Relaxed structures: MgCdZnO3

In MgCdZnO3, one O atom in 24 (next to 2 Cd and 2 Zn) was replaced by N or Cl. All runs used one cell of 48 atoms, in which the atoms and the lattice relaxed.

MgCdZnO3 (P-4m2), relaxed in r2SCAN:
{"group": "P-4m2", "cell": {"a": 3.327, "c": 14.261}, "sites": [["Cd", "1a", 0, 0, 0], ["Cd", "1c", 0.5, 0.5, 0.5], ["Mg", "2f", 0.5, 0.5, 0.1746], ["O", "2g", 0, 0.5, 0.0997], ["O", "2g", 0, 0.5, 0.4007], ["O", "2g", 0, 0.5, 0.7508], ["Zn", "2e", 0, 0, 0.3251]]}

MgCdZnO3 (P-4m2), relaxed in PBEsol:
{"group": "P-4m2", "cell": {"a": 3.331, "c": 14.189}, "sites": [["Cd", "1a", 0, 0, 0], ["Cd", "1c", 0.5, 0.5, 0.5], ["Mg", "2f", 0.5, 0.5, 0.1746], ["O", "2g", 0, 0.5, 0.0992], ["O", "2g", 0, 0.5, 0.401], ["O", "2g", 0, 0.5, 0.7501], ["Zn", "2e", 0, 0, 0.3255]]}

MgCdZnO3 (P-4m2), relaxed in r2SCAN+rVV10:
{"group": "P-4m2", "cell": {"a": 3.316, "c": 14.228}, "sites": [["Cd", "1a", 0, 0, 0], ["Cd", "1c", 0.5, 0.5, 0.5], ["Mg", "2f", 0.5, 0.5, 0.1747], ["O", "2g", 0, 0.5, 0.0998], ["O", "2g", 0, 0.5, 0.4007], ["O", "2g", 0, 0.5, 0.7507], ["Zn", "2e", 0, 0, 0.3251]]}

MgCdZnO3 (P-4m2), relaxed in HSE06:
{"group": "P-4m2", "cell": {"a": 3.337, "c": 14.245}, "sites": [["Cd", "1b", 0.5, 0.5, 0], ["Cd", "1d", 0, 0, 0.5], ["Mg", "2e", 0, 0, 0.174], ["O", "2g", 0, 0.5, 0.2486], ["O", "2g", 0, 0.5, 0.5985], ["O", "2g", 0, 0.5, 0.9011], ["Zn", "2f", 0.5, 0.5, 0.325]]}

MgCdZnO3 (P-4m2), relaxed in PBE0:
{"group": "P-4m2", "cell": {"a": 3.336, "c": 14.239}, "sites": [["Cd", "1a", 0, 0, 0], ["Cd", "1c", 0.5, 0.5, 0.5], ["Mg", "2f", 0.5, 0.5, 0.174], ["O", "2g", 0, 0.5, 0.0989], ["O", "2g", 0, 0.5, 0.4015], ["O", "2g", 0, 0.5, 0.7513], ["Zn", "2e", 0, 0, 0.325]]}

N substituting for O (next to 2 Cd and 2 Zn) in MgCdZnO3 (P-4m2), 1 in 24, spin-polarized, relaxed in r2SCAN:
48
Lattice="0 6.6688 0 -6.6172 0 0 3.3086 3.3344 14.3269" pbc="T T T"
Cd -3.309 0.002 -0.001
Cd -3.309 3.332 -0.001
Cd 0 3.335 0.006
Cd 0 6.669 0.006
O -3.309 1.667 1.416
O 0 1.667 1.424
O -3.309 5.002 1.408
O 0 5.002 1.423
Mg -4.961 1.667 2.501
Mg -1.656 1.667 2.501
Mg -4.957 5.002 2.494
Mg -1.66 5.002 2.494
O -4.947 3.34 3.556
O -1.67 3.34 3.556
O -4.947 6.663 3.556
O -1.67 6.663 3.556
Zn -3.309 3.338 4.668
Zn 0 3.325 4.65
Zn -3.309 6.665 4.668
Zn 0 6.678 4.65
N 0 1.667 5.682
O -3.309 5.002 5.745
O 0 5.002 5.708
O -3.309 1.667 5.786
Cd -1.637 5.002 7.154
Cd 1.637 5.002 7.154
Cd -1.615 8.336 7.204
Cd 1.615 8.336 7.204
O -1.657 3.349 8.591
O 1.657 3.349 8.591
O -1.657 6.654 8.591
O 1.657 6.654 8.591
Zn -3.309 3.342 9.679
Zn 0 3.342 9.681
Zn -3.309 6.661 9.679
Zn 0 6.662 9.681
O -3.309 8.336 10.749
O -3.309 5.002 10.763
O 0 5.002 10.764
O 0 8.336 10.75
Mg -1.655 5.002 11.836
Mg 1.655 5.002 11.836
Mg -1.655 8.336 11.828
Mg 1.655 8.336 11.828
O -1.657 3.333 12.896
O 1.657 3.333 12.896
O -1.657 6.671 12.896
O 1.657 6.671 12.896

N substituting for O (next to 2 Cd and 2 Zn) in MgCdZnO3 (P-4m2), 1 in 24, spin-polarized, relaxed in PBEsol:
48
Lattice="0 6.6434 0 -6.6335 0 0 3.3168 3.3217 14.2842" pbc="T T T"
Cd 0 0.001 -0.001
Cd 0 3.321 -0.001
O -3.317 1.661 1.412
O 0 1.661 1.415
O -3.317 4.983 1.406
O 0 4.983 1.412
Mg -4.974 1.661 2.492
Mg -1.659 1.661 2.492
Mg -4.973 4.983 2.484
Mg -1.661 4.983 2.484
O -4.966 3.328 3.561
O -1.667 3.328 3.561
O -4.966 6.638 3.561
O -1.667 6.638 3.561
Zn -3.317 3.32 4.66
Zn 0 3.294 4.652
Zn -3.317 6.645 4.66
Zn 0 6.671 4.652
N 0 1.661 5.711
O -3.317 4.983 5.736
O 0 4.983 5.704
O -3.317 1.661 5.764
Cd -1.648 4.983 7.138
Cd 1.648 4.983 7.138
Cd -1.607 8.304 7.149
Cd 1.607 8.304 7.149
O -1.665 3.328 8.559
O 1.665 3.328 8.559
O -1.665 6.638 8.559
O 1.665 6.638 8.559
Zn -3.317 3.324 9.641
Zn 0 3.324 9.632
Zn -3.317 6.641 9.641
Zn 0 6.641 9.632
O -3.317 4.983 10.724
O 0 4.983 10.716
O -3.317 8.304 10.718
O 0 8.304 10.712
Mg -1.658 4.983 11.795
Mg 1.658 4.983 11.795
Mg -1.657 8.304 11.793
Mg 1.657 8.304 11.793
O -1.658 3.321 12.869
O 1.658 3.321 12.869
O -1.658 6.644 12.869
O 1.658 6.644 12.869
Cd 0 3.324 14.283
Cd 0 6.642 14.283

N substituting for O (next to 2 Cd and 2 Zn) in MgCdZnO3 (P-4m2), 1 in 24, spin-polarized, relaxed in r2SCAN+rVV10:
48
Lattice="0 6.6464 0 -6.5933 0 0 3.2967 3.3232 14.2951" pbc="T T T"
Cd -3.297 0.002 0
Cd -3.297 3.321 0
Cd 0 3.324 0.006
Cd 0 6.646 0.006
O -3.297 1.662 1.414
O 0 1.662 1.422
O -3.297 4.985 1.407
O 0 4.985 1.422
Mg -4.943 1.662 2.496
Mg -1.651 1.662 2.496
Mg -4.939 4.985 2.49
Mg -1.654 4.985 2.49
O -4.929 3.329 3.548
O -1.664 3.329 3.548
O -4.929 6.641 3.548
O -1.664 6.641 3.548
Zn 0 3.313 4.64
Zn 0 6.657 4.64
Zn -3.297 3.326 4.659
Zn -3.297 6.644 4.659
N 0 1.662 5.672
O -3.297 4.985 5.732
O 0 4.985 5.693
O -3.297 1.662 5.774
Cd -1.63 4.985 7.137
Cd 1.63 4.985 7.137
Cd -1.609 8.308 7.189
Cd 1.609 8.308 7.189
O -1.651 3.338 8.571
O 1.651 3.338 8.571
O -1.651 6.632 8.571
O 1.651 6.632 8.571
Zn -3.297 3.331 9.657
Zn 0 3.331 9.658
Zn -3.297 6.639 9.657
Zn 0 6.639 9.658
O -3.297 4.985 10.739
O 0 4.985 10.74
O -3.297 8.308 10.724
O 0 8.308 10.725
Mg -1.649 4.985 11.81
Mg 1.649 4.985 11.81
Mg -1.649 8.308 11.801
Mg 1.649 8.308 11.801
O -1.651 3.321 12.866
O 1.651 3.321 12.866
O -1.651 6.648 12.866
O 1.651 6.648 12.866

N substituting for O (next to 2 Cd and 2 Zn) in MgCdZnO3 (P-4m2), 1 in 24, spin-polarized, relaxed in HSE06 (doubtful: the run may have ended in a false, metastable or unconverged electronic or spin state):
48
Lattice="0 6.6844 0 -6.6364 0 0 3.3182 3.3422 14.3292" pbc="T T T"
Cd 0 3.342 0.006
Cd 0 6.684 0.006
O -3.318 1.671 1.402
O 0 1.671 1.412
O -3.318 5.013 1.392
O 0 5.013 1.411
Mg -4.974 1.671 2.489
Mg -1.662 1.671 2.489
Mg -4.969 5.013 2.479
Mg -1.667 5.013 2.479
O -4.959 3.348 3.543
O -1.677 3.348 3.543
O -4.959 6.678 3.543
O -1.677 6.678 3.543
Zn 0 3.344 4.635
Zn 0 6.683 4.635
Zn -3.318 3.348 4.664
Zn -3.318 6.678 4.664
N 0 1.671 5.702
O 0 5.013 5.727
O -3.318 1.671 5.797
O -3.318 5.013 5.757
Cd -1.645 5.013 7.157
Cd 1.645 5.013 7.157
Cd -1.63 8.355 7.215
Cd 1.63 8.355 7.215
O -1.661 3.358 8.585
O 1.661 3.358 8.585
O -1.661 6.669 8.585
O 1.661 6.669 8.585
Zn -3.318 3.351 9.685
Zn 0 3.35 9.687
Zn -3.318 6.676 9.685
Zn 0 6.676 9.687
O -3.318 5.013 10.777
O 0 5.013 10.779
O -3.318 8.355 10.761
O 0 8.355 10.764
Mg -1.66 5.013 11.848
Mg 1.66 5.013 11.848
Mg -1.66 8.355 11.84
Mg 1.66 8.355 11.84
O -1.662 3.34 12.911
O 1.662 3.34 12.911
O -1.662 6.686 12.911
O 1.662 6.686 12.911
Cd 0 3.345 14.326
Cd 0 6.682 14.326

Cl substituting for O (next to 2 Cd and 2 Zn) in MgCdZnO3 (P-4m2), 1 in 24, relaxed in r2SCAN:
48
Lattice="0 6.7295 0 -6.7114 0 0 3.3557 3.3647 14.3504" pbc="T T T"
O -3.356 5.047 1.325
O -3.356 1.682 1.396
O 0 1.682 1.431
O 0 5.047 1.439
Mg -4.979 5.047 2.394
Mg -1.733 5.047 2.394
Mg -5.018 1.682 2.454
Mg -1.694 1.682 2.454
O -5 3.386 3.505
O -1.712 3.386 3.505
O -5 6.708 3.505
O -1.712 6.708 3.505
Zn 0 3.624 4.388
Zn 0 6.471 4.388
Zn -3.356 3.367 4.681
Zn -3.356 6.728 4.681
O -3.356 5.047 5.734
O 0 5.047 5.713
O -3.356 1.682 5.757
Cl 0 1.682 5.785
Cd -5.031 5.047 7.17
Cd -1.68 5.047 7.17
Cd -4.786 8.412 7.465
Cd -1.926 8.412 7.465
O -1.678 3.436 8.673
O 1.678 3.436 8.673
O -1.678 6.658 8.673
O 1.678 6.658 8.673
Zn 0 3.39 9.749
Zn 0 6.705 9.749
Zn -3.356 3.412 9.769
Zn -3.356 6.682 9.769
O 0 5.047 10.842
O -3.356 8.412 10.769
O 0 8.412 10.785
O -3.356 5.047 10.853
Mg -1.683 8.412 11.849
Mg 1.683 8.412 11.849
Mg -1.678 5.047 11.887
Mg 1.678 5.047 11.887
O -1.694 3.356 12.916
O 1.694 3.356 12.916
O -1.694 6.738 12.916
O 1.694 6.738 12.916
Cd 0 3.388 14.297
Cd 3.356 3.364 14.349
Cd 0 6.707 14.297
Cd 3.356 6.73 14.349

Cl substituting for O (next to 2 Cd and 2 Zn) in MgCdZnO3 (P-4m2), 1 in 24, relaxed in PBEsol:
48
Lattice="0 6.7327 0 -6.7152 0 0 3.3576 3.3663 14.2824" pbc="T T T"
O -3.358 5.05 1.311
O -3.358 1.683 1.385
O 0 1.683 1.416
O 0 5.05 1.423
Mg -5.022 1.683 2.443
Mg -1.693 1.683 2.443
Mg -4.984 5.05 2.381
Mg -1.731 5.05 2.381
O -5.003 3.387 3.499
O -1.712 3.387 3.499
O -5.003 6.712 3.499
O -1.712 6.712 3.499
Zn 0 3.624 4.38
Zn 0 6.475 4.38
Zn -3.358 3.37 4.663
Zn -3.358 6.729 4.663
O -3.358 1.683 5.732
O -3.358 5.05 5.714
O 0 5.05 5.702
Cl 0 1.683 5.764
Cd -5.031 5.05 7.138
Cd -1.684 5.05 7.138
Cd -4.79 8.416 7.423
Cd -1.925 8.416 7.423
O -1.679 3.436 8.624
O 1.679 3.436 8.624
O -1.679 6.663 8.624
O 1.679 6.663 8.624
Zn -3.358 3.411 9.716
Zn 0 3.388 9.695
Zn -3.358 6.688 9.716
Zn 0 6.711 9.695
O -3.358 8.416 10.711
O 0 8.416 10.725
O -3.358 5.05 10.791
O 0 5.05 10.776
Mg -1.678 5.05 11.831
Mg 1.678 5.05 11.831
Mg -1.683 8.416 11.796
Mg 1.683 8.416 11.796
O -1.695 3.358 12.862
O 1.695 3.358 12.862
O -1.695 6.741 12.862
O 1.695 6.741 12.862
Cd 0 3.39 14.231
Cd 0 6.709 14.231
Cd 3.358 3.366 14.28
Cd 3.358 6.733 14.28

Cl substituting for O (next to 2 Cd and 2 Zn) in MgCdZnO3 (P-4m2), 1 in 24, relaxed in r2SCAN+rVV10:
48
Lattice="0 6.7069 0 -6.69 0 0 3.345 3.3534 14.3081" pbc="T T T"
Cd 0 3.355 0
Cd 0 6.705 0
O -3.345 5.03 1.319
O -3.345 1.677 1.391
O 0 1.677 1.43
O 0 5.03 1.441
Mg -5.001 1.677 2.448
Mg -1.69 1.677 2.448
Mg -4.961 5.03 2.388
Mg -1.729 5.03 2.388
O -4.981 3.374 3.495
O -1.709 3.374 3.495
O -4.981 6.686 3.495
O -1.709 6.686 3.495
Zn 0 3.61 4.374
Zn 0 6.45 4.374
Zn -3.345 3.354 4.669
Zn -3.345 6.706 4.669
O -3.345 1.677 5.742
O -3.345 5.03 5.716
O 0 5.03 5.697
Cl 0 1.677 5.768
Cd -5.016 5.03 7.147
Cd -1.674 5.03 7.147
Cd -4.771 8.384 7.444
Cd -1.919 8.384 7.444
O -1.671 3.427 8.648
O 1.671 3.427 8.648
O -1.671 6.633 8.648
O 1.671 6.633 8.648
Zn -3.345 3.402 9.739
Zn 0 3.379 9.72
Zn -3.345 6.658 9.739
Zn 0 6.681 9.72
O -3.345 8.384 10.733
O -3.345 5.03 10.821
O 0 5.03 10.812
O 0 8.384 10.752
Mg -1.678 8.384 11.812
Mg 1.678 8.384 11.812
Mg -1.673 5.03 11.852
Mg 1.673 5.03 11.852
O -1.691 3.344 12.877
O 1.691 3.344 12.877
O -1.691 6.717 12.877
O 1.691 6.717 12.877
Cd 0 3.377 14.252
Cd 0 6.683 14.252
